Relaxed structures: Sc3Zn2Ga

In Sc3Zn2Ga, one Sc atom in 18 (8-fold site) was replaced by Ti or Zr. All runs used one cell of 36 atoms, in which the atoms and the lattice relaxed.

Sc3Zn2Ga (P-3m1), relaxed in PBEsol:
{"group": "P-3m1", "cell": {"a": 4.669, "c": 5.725}, "sites": [["Ga", "1b", 0, 0, 0.5], ["Sc", "1a", 0, 0, 0], ["Sc", "2d", "1/3", "2/3", 0.6652], ["Zn", "2d", "1/3", "2/3", 0.1548]]}

Sc3Zn2Ga (P-3m1), relaxed in r2SCAN+D3(BJ):
{"group": "P-3m1", "cell": {"a": 4.678, "c": 5.738}, "sites": [["Ga", "1b", 0, 0, 0.5], ["Sc", "1a", 0, 0, 0], ["Sc", "2d", "1/3", "2/3", 0.6647], ["Zn", "2d", "1/3", "2/3", 0.1534]]}

Sc3Zn2Ga (P-3m1), relaxed in HSE06:
{"group": "P-3m1", "cell": {"a": 4.734, "c": 5.809}, "sites": [["Ga", "1b", 0, 0, 0.5], ["Sc", "1a", 0, 0, 0], ["Sc", "2d", "1/3", "2/3", 0.6646], ["Zn", "2d", "1/3", "2/3", 0.1518]]}

Ti substituting for Sc (8-fold site) in Sc3Zn2Ga (P-3m1), 1 in 18, relaxed in r2SCAN:
{"group": "P-31m", "cell": {"a": 8.13, "c": 11.512}, "sites": [["Ga", "2e", 0, 0, 0.2414], ["Ga", "4h", "1/3", "2/3", 0.2506], ["Sc", "1b", 0, 0, 0.5], ["Sc", "2c", "1/3", "2/3", 0], ["Sc", "2d", "1/3", "2/3", 0.5], ["Sc", "6k", 0, 0.3306, 0.3325], ["Sc", "6k", 0, 0.3381, 0.8335], ["Ti", "1a", 0, 0, 0], ["Zn", "6k", 0, 0.3225, 0.0755], ["Zn", "6k", 0, 0.3351, 0.5774]]}

Ti substituting for Sc (8-fold site) in Sc3Zn2Ga (P-3m1), 1 in 18, relaxed in PBEsol:
{"group": "P-31m", "cell": {"a": 8.061, "c": 11.406}, "sites": [["Ga", "2e", 0, 0, 0.2418], ["Ga", "4h", "1/3", "2/3", 0.2507], ["Sc", "1b", 0, 0, 0.5], ["Sc", "2c", "1/3", "2/3", 0], ["Sc", "2d", "1/3", "2/3", 0.5], ["Sc", "6k", 0, 0.3307, 0.3326], ["Sc", "6k", 0, 0.3381, 0.8336], ["Ti", "1a", 0, 0, 0], ["Zn", "6k", 0, 0.3227, 0.0763], ["Zn", "6k", 0, 0.335, 0.5783]]}

Ti substituting for Sc (8-fold site) in Sc3Zn2Ga (P-3m1), 1 in 18, relaxed in r2SCAN+D3(BJ):
{"group": "P-31m", "cell": {"a": 8.074, "c": 11.43}, "sites": [["Ga", "2e", 0, 0, 0.2416], ["Ga", "4h", "1/3", "2/3", 0.2507], ["Sc", "1b", 0, 0, 0.5], ["Sc", "2c", "1/3", "2/3", 0], ["Sc", "2d", "1/3", "2/3", 0.5], ["Sc", "6k", 0, 0.3305, 0.3325], ["Sc", "6k", 0, 0.3382, 0.8335], ["Ti", "1a", 0, 0, 0], ["Zn", "6k", 0, 0.3226, 0.0759], ["Zn", "6k", 0, 0.3351, 0.5778]]}

Ti substituting for Sc (8-fold site) in Sc3Zn2Ga (P-3m1), 1 in 18, relaxed in HSE06:
{"group": "P-31m", "cell": {"a": 8.169, "c": 11.566}, "sites": [["Ga", "2e", 0, 0, 0.2409], ["Ga", "4h", "1/3", "2/3", 0.2503], ["Sc", "1b", 0, 0, 0.5], ["Sc", "2c", "1/3", "2/3", 0], ["Sc", "2d", "1/3", "2/3", 0.5], ["Sc", "6k", 0, 0.3307, 0.3325], ["Sc", "6k", 0, 0.3377, 0.8336], ["Ti", "1a", 0, 0, 0], ["Zn", "6k", 0, 0.3234, 0.0753], ["Zn", "6k", 0, 0.3353, 0.5772]]}

Zr substituting for Sc (8-fold site) in Sc3Zn2Ga (P-3m1), 1 in 18, relaxed in r2SCAN:
{"group": "P-31m", "cell": {"a": 8.16, "c": 11.544}, "sites": [["Ga", "2e", 0, 0, 0.2506], ["Ga", "4h", "1/3", "2/3", 0.2491], ["Sc", "1b", 0, 0, 0.5], ["Sc", "2c", "1/3", "2/3", 0], ["Sc", "2d", "1/3", "2/3", 0.5], ["Sc", "6k", 0, 0.3335, 0.832], ["Sc", "6k", 0, 0.3338, 0.3323], ["Zn", "6k", 0, 0.3328, 0.5768], ["Zn", "6k", 0, 0.3359, 0.0765], ["Zr", "1a", 0, 0, 0]]}

Zr substituting for Sc (8-fold site) in Sc3Zn2Ga (P-3m1), 1 in 18, relaxed in PBEsol:
{"group": "P-31m", "cell": {"a": 8.089, "c": 11.436}, "sites": [["Ga", "2e", 0, 0, 0.2511], ["Ga", "4h", "1/3", "2/3", 0.249], ["Sc", "1b", 0, 0, 0.5], ["Sc", "2c", "1/3", "2/3", 0], ["Sc", "2d", "1/3", "2/3", 0.5], ["Sc", "6k", 0, 0.333, 0.8323], ["Sc", "6k", 0, 0.3341, 0.3324], ["Zn", "6k", 0, 0.3324, 0.5778], ["Zn", "6k", 0, 0.3363, 0.0775], ["Zr", "1a", 0, 0, 0]]}

Zr substituting for Sc (8-fold site) in Sc3Zn2Ga (P-3m1), 1 in 18, relaxed in r2SCAN+D3(BJ):
{"group": "P-31m", "cell": {"a": 8.104, "c": 11.463}, "sites": [["Ga", "2e", 0, 0, 0.251], ["Ga", "4h", "1/3", "2/3", 0.2491], ["Sc", "1b", 0, 0, 0.5], ["Sc", "2c", "1/3", "2/3", 0], ["Sc", "2d", "1/3", "2/3", 0.5], ["Sc", "6k", 0, 0.3333, 0.832], ["Sc", "6k", 0, 0.334, 0.3323], ["Zn", "6k", 0, 0.3326, 0.5772], ["Zn", "6k", 0, 0.3362, 0.0769], ["Zr", "1a", 0, 0, 0]]}

Zr substituting for Sc (8-fold site) in Sc3Zn2Ga (P-3m1), 1 in 18, relaxed in HSE06:
{"group": "P-31m", "cell": {"a": 8.199, "c": 11.599}, "sites": [["Ga", "2e", 0, 0, 0.2497], ["Ga", "4h", "1/3", "2/3", 0.2491], ["Sc", "1b", 0, 0, 0.5], ["Sc", "2c", "1/3", "2/3", 0], ["Sc", "2d", "1/3", "2/3", 0.5], ["Sc", "6k", 0, 0.3334, 0.3323], ["Sc", "6k", 0, 0.334, 0.8322], ["Zn", "6k", 0, 0.3334, 0.5767], ["Zn", "6k", 0, 0.3352, 0.0762], ["Zr", "1a", 0, 0, 0]]}
